Relaxed structures: ZnTiN2

In ZnTiN2, every Ti atom was replaced by Sn or Hf. Each began in the structure of ZnTiN2, and the atoms and the lattice relaxed within its symmetry.

ZnTiN2 (I-42d), relaxed in WC (SIESTA):
{"group": "I-42d", "cell": {"a": 4.559, "c": 9.146}, "sites": [["N", "8d", 0.2278, 0.75, 0.625], ["Ti", "4b", 0, 0, 0.5], ["Zn", "4a", 0, 0, 0]]}

ZnSnN2 (I-42d), relaxed in LDA (VASP):
{"group": "I-42d", "cell": {"a": 4.7, "c": 9.529}, "sites": [["N", "8d", 0.2413, 0.75, 0.125], ["Sn", "4b", 0, 0, 0.5], ["Zn", "4a", 0, 0, 0]]}

ZnHfN2 (I-42d), relaxed in PBEsol (Quantum ESPRESSO):
{"group": "I-42d", "cell": {"a": 4.68, "c": 9.749}, "sites": [["Hf", "4b", 0, 0, 0.5], ["N", "8d", 0.2486, 0.75, 0.625], ["Zn", "4a", 0, 0, 0]]}

ZnHfN2 (I-42d), relaxed in LDA (VASP):
{"group": "I-42d", "cell": {"a": 4.631, "c": 9.635}, "sites": [["Hf", "4b", 0, 0, 0.5], ["N", "8d", 0.2497, 0.75, 0.625], ["Zn", "4a", 0, 0, 0]]}

ZnHfN2 (I-42d), relaxed in WC (SIESTA):
{"group": "I-42d", "cell": {"a": 4.682, "c": 9.733}, "sites": [["Hf", "4b", 0, 0, 0.5], ["N", "8d", 0.2469, 0.75, 0.625], ["Zn", "4a", 0, 0, 0]]}

ZnSnN2 (I-42d), held on the lattice of ZnTiN2, relaxed in r2SCAN (VASP):
{"group": "I-42d", "cell": {"a": 4.583, "c": 9.143}, "sites": [["N", "8d", 0.2409, 0.75, 0.125], ["Sn", "4b", 0, 0, 0.5], ["Zn", "4a", 0, 0, 0]]}

ZnSnN2 (I-42d), held on the lattice of ZnTiN2, relaxed in PBEsol (Quantum ESPRESSO):
{"group": "I-42d", "cell": {"a": 4.555, "c": 9.109}, "sites": [["N", "8d", 0.2385, 0.75, 0.125], ["Sn", "4b", 0, 0, 0.5], ["Zn", "4a", 0, 0, 0]]}

ZnSnN2 (I-42d), held on the lattice of ZnTiN2, relaxed in LDA (VASP):
{"group": "I-42d", "cell": {"a": 4.515, "c": 9.052}, "sites": [["N", "8d", 0.2352, 0.75, 0.125], ["Sn", "4b", 0, 0, 0.5], ["Zn", "4a", 0, 0, 0]]}
